Computed properties of Sr3Cr2O6 (I4/mmm)

Sr3Cr2O6 was modelled from Sr3Fe2O6 (I4/mmm) by replacing Fe by Cr.

Method
Our DFT code relaxed the cell in r2SCAN, with our DFT code's soft PAW datasets, plane waves to 500 eV, Gaussian smearing of 0.1 eV. A copy was also relaxed with PBEsol (our DFT code) and the machine-learned potential PET-OMat-S.

Computing times, on virtual CPUs of a shared Intel Xeon server
Method | k-points | One run
r2SCAN (our DFT code) | 9×9×9 | 4.4 min on 1 CPU
PBEsol (our DFT code) | 9×9×9 | 2.2 min on 1 CPU
r2SCAN+rVV10 (our DFT code) | 9×9×9 | 76 s on 2 CPUs
HSE06 (our DFT code) | 9×9×9 | 1.7 min on 16 CPUs
HSE06 (VASP) | 5×5×5 | not given
PET-OMat-S | n/a | under 1 s on 1 CPU
PBEsol+DMFT (w2dynamics) | 10×10×10 | not given
One run is the wall time to compute the 11-atom cell from scratch, at fixed geometry with those k-points, plus any analysis of its bands, orbitals and charges, which differs between methods. DMFT's k-points and times are for primitive cells, which can have fewer atoms, and one run covers its bands and all the iterations of its loop.

r2SCAN often misses the gap of magnetic compounds like this one. Bulk Sr3Cr2O6 was computed with parallel spins. At its relaxed geometry under PBEsol, the lower of two antiparallel starts ends within 15 meV per magnetic atom, so the true order is left open.

Structure
The crystal is tetragonal (I4/mmm). Its primitive cell in POSCAR format:
Sr3Cr2O6
1.0
0 -2.7461 -2.7461
0 -2.7461 2.7461
-9.9278 0 -2.7461
O Cr Sr
6 2 3
Direct
0.3045 0.6955 0.3909
0.6955 0.3045 0.6091
0.5857 0.9143 0.8287
0.4143 0.0857 0.1713
0.0857 0.4143 0.8287
0.9143 0.5857 0.1713
0.3986 0.6014 0.2028
0.6014 0.3986 0.7972
0 0 0
0.1806 0.8194 0.6388
0.8194 0.1806 0.3612

Properties
Property | r2SCAN | PBEsol | PET-OMat-S
Formation energy (eV/atom) | −2.757 | −2.482 | n/a
Spin moment per atom (μB) | 0.55 | 0.52 | n/a
Volume per atom (Å³) | 13.61 | 13.19 | 14.24
Bulk modulus (GPa) | n/a | 120 | 113
Shear modulus (GPa) | n/a | 70 | 64

It has no band gap in r2SCAN. The force field rigid-ion Morse disagrees on the shear modulus, giving 44 GPa. Dynamical mean-field theory (PBEsol+DMFT in w2dynamics; U = 5.7 eV and J = 0.7 eV on Cr d; a static U of 8 eV on O p) describes the paramagnet at 600 K. Such results depend on U and J, and a gap is typically 0.6 eV off. The paramagnet is an insulator, whose states are 74% Cr d just below the gap and 66% just above. It has a gap of about 1.1 eV and unscreened d moments of up to 2.9 μB.

Stability
At 0 K, r2SCAN finds no imaginary vibration at the zone centre.